Crystal record: Re2V2S7Se (Pm)

This crystal was modelled from Mo2V2S7Se (Pm; itself made from MoS2 by substitution) by replacing Mo by Re.

Structure relaxed by PBE+D3(BJ) in the program VASP.

Computing times, on virtual CPUs of a shared server
Method | k-points | One run
PBE+D3(BJ) (VASP) | 5×9×3 | 2.6 min on 4 CPUs
r2SCAN+rVV10 (VASP) | 5×9×3 | 5.7 min on 4 CPUs
One run is the wall time to compute the 12-atom cell from scratch, at fixed geometry with those k-points, plus any analysis of its bands, orbitals and charges, which differs between methods.

The density of states is a broadened average over interpolated bands, and can be 20% or more from the value at the Fermi level itself. The formation energy's elemental references include the S8 molecule.

Method | Formation energy (eV/atom) | Volume per atom (Å³) | Density of states within 0.4 eV of E_F (states/eV per atom)
PBE+D3(BJ) | −0.709 | 16.69 | 0.54

It has no band gap in PBE+D3(BJ), and the states at the Fermi level are mainly V d and Re d.

The crystal is monoclinic (Pm). Its primitive cell in fractional coordinates:
a, b, c = 5.498, 3.105, 11.732 Å; α, β, γ = 90°, 90.1°, 90°
S 0.8349 0.5 0.6255
S 0.1574 0.5 0.3751
S 0.8361 0.5 0.8747
S 0.3352 0 0.6238
S 0.6731 0 0.3966
S 0.3357 0 0.8756
S 0.6693 0 0.1095
V 0.1695 0.5 0.7496
V 0.6653 0 0.7502
Se 0.156 0.5 0.1124
Re 0.8006 0.5 0.2532
Re 0.367 0 0.2538